Relaxed structures: AlNbO4

Hydrostatic pressure was applied to AlNbO4. The atoms and the lattice relaxed at each pressure.

AlNbO4 (P21/c), unstable to distortion according to a learned potential, relaxed in PBEsol (Quantum ESPRESSO):
{"group": "P2_1/c", "cell": {"a": 4.815, "b": 4.868, "c": 4.82, "beta": 91.68}, "sites": [["Al", "2d", 0.5, 0, 0.5], ["Nb", "2a", 0, 0, 0], ["O", "4e", 0.1708, 0.6567, 0.8558], ["O", "4e", 0.3335, 0.1664, 0.8228]]}

AlNbO4 (P21/c), at 3 GPa, relaxed in PBEsol (Quantum ESPRESSO):
{"group": "P2_1/c", "cell": {"a": 4.796, "b": 4.848, "c": 4.803, "beta": 91.85}, "sites": [["Al", "2d", 0.5, 0, 0.5], ["Nb", "2a", 0, 0, 0], ["O", "4e", 0.1711, 0.6567, 0.8565], ["O", "4e", 0.3337, 0.1671, 0.8214]]}

AlNbO4 (P21/c), at 6 GPa, relaxed in PBEsol (Quantum ESPRESSO):
{"group": "P2_1/c", "cell": {"a": 4.778, "b": 4.829, "c": 4.787, "beta": 92.02}, "sites": [["Al", "2d", 0.5, 0, 0.5], ["Nb", "2a", 0, 0, 0], ["O", "4e", 0.1713, 0.6568, 0.8572], ["O", "4e", 0.3339, 0.1677, 0.8201]]}

AlNbO4 (P21/c), at 9 GPa, relaxed in PBEsol (Quantum ESPRESSO):
{"group": "P2_1/c", "cell": {"a": 4.761, "b": 4.811, "c": 4.772, "beta": 92.19}, "sites": [["Al", "2d", 0.5, 0, 0.5], ["Nb", "2a", 0, 0, 0], ["O", "4e", 0.1715, 0.6569, 0.8579], ["O", "4e", 0.3339, 0.1685, 0.8187]]}
